Relaxed structures: CuGaO2

One point defect at a time was put into CuGaO2: Cu vacancy; Ga vacancy; Li interstitial. The perfect cell has 32 atoms. Its lattice was held, and the atoms relaxed.

A neutral Cu vacancy in CuGaO2 (P63/mmc), 32-atom cell, relaxed in PBEsol (Quantum ESPRESSO):
{"group": "P-6m2", "cell": {"a": 5.939, "c": 11.422}, "sites": [["Cu", "1c", "1/3", "2/3", 0], ["Cu", "3j", 0.3425, 0.1713, 0], ["Cu", "3k", 0.5022, 0.0044, 0.5], ["Ga", "2i", "2/3", "1/3", 0.2492], ["Ga", "6n", 0.1637, 0.3275, 0.2531], ["O", "2g", 0, 0, 0.335], ["O", "2h", "1/3", "2/3", 0.1624], ["O", "6n", 0.338, 0.169, 0.1595], ["O", "6n", 0.5009, 0.0017, 0.34]]}

A neutral Li interstitial in CuGaO2 (P63/mmc), 32-atom cell, relaxed in PBEsol (Quantum ESPRESSO):
{"group": "P3m1", "cell": {"a": 5.939, "c": 11.422}, "sites": [["Cu", "1a", 0, 0, 0.2488], ["Cu", "1c", "2/3", "1/3", 0.7489], ["Cu", "3d", 0.0044, 0.5022, 0.2492], ["Cu", "3d", 0.1926, 0.3852, 0.7553], ["Ga", "1b", "1/3", "2/3", 0.0058], ["Ga", "1b", "1/3", "2/3", 0.5021], ["Ga", "3d", 0.3338, 0.1669, 0.0006], ["Ga", "3d", 0.3393, 0.1697, 0.4929], ["Li", "1a", 0, 0, 0.6577], ["O", "1a", 0, 0, 0.0885], ["O", "1a", 0, 0, 0.4104], ["O", "1c", "2/3", "1/3", 0.5861], ["O", "1c", "2/3", "1/3", 0.9108], ["O", "3d", 0.0053, 0.5027, 0.4102], ["O", "3d", 0.1653, 0.3306, 0.5909], ["O", "3d", 0.1679, 0.3359, 0.9148], ["O", "3d", 0.5012, 0.0024, 0.0895]]}
